CdNi2O4 (Fd-3m)

CdNi2O4 was built from ZnNi2O4 (I41/a) by replacing Zn by Cd.

Method
PBEsol: plane-wave DFT (VASP), gave the structure
MACE-MPA-0: machine-learned potential, relaxed for itself

Computing times, on virtual CPUs of a shared server
Method | k-points | One run
PBEsol (VASP) | 7×7×7 | 3.7 min on 2 CPUs
MACE-MPA-0 | n/a | under 1 s on 1 CPU
One run is the wall time to compute the 14-atom cell from scratch, at fixed geometry with those k-points, plus any analysis of its bands, orbitals and charges, which differs between methods.

A machine-learned potential finds that this structure, once disturbed, distorts and gains at least 5 meV per atom. The density of states is a broadened average over interpolated bands, and can be 20% or more from the value at the Fermi level itself. PBEsol often misses the gap of magnetic compounds like this one. Bulk CdNi2O4 was computed with parallel spins. At its relaxed geometry under PBEsol, one antiparallel start ends about 25 meV per magnetic atom higher, and no other order was tried. The k-mesh alone can make changes of about 3% in the density of states, so its trend here is hardly resolved. A review of the runs doubts the density of states, as the average over energy may be far from the value at the Fermi level itself, and can even change the other way.

Structure
{"space_group": "Fd-3m (No. 227, origin choice 1)", "abc_angstrom": [8.45, 8.45, 8.45], "angles": [90, 90, 90], "sites": [["O", "32e", 0.1038, 0.1038, 0.3962], ["Ni", "16d", 0.125, 0.125, 0.625], ["Cd", "8a", 0, 0, 0]]}

Stability
At 0 K, MACE-MPA-0 finds it unstable, with imaginary vibration at the zone centre (down to 144i cm⁻¹).

Properties
Formation energy (eV/atom): PBEsol gives −0.906
Spin moment per atom (μB): PBEsol gives 0.28
Volume per atom (Å³): PBEsol gives 10.77, MACE-MPA-0 gives 11.33
Density of states within 0.4 eV of E_F (states/eV per atom): PBEsol gives 0.53

It has no band gap in PBEsol, and the states at the Fermi level are mainly Ni d and O p.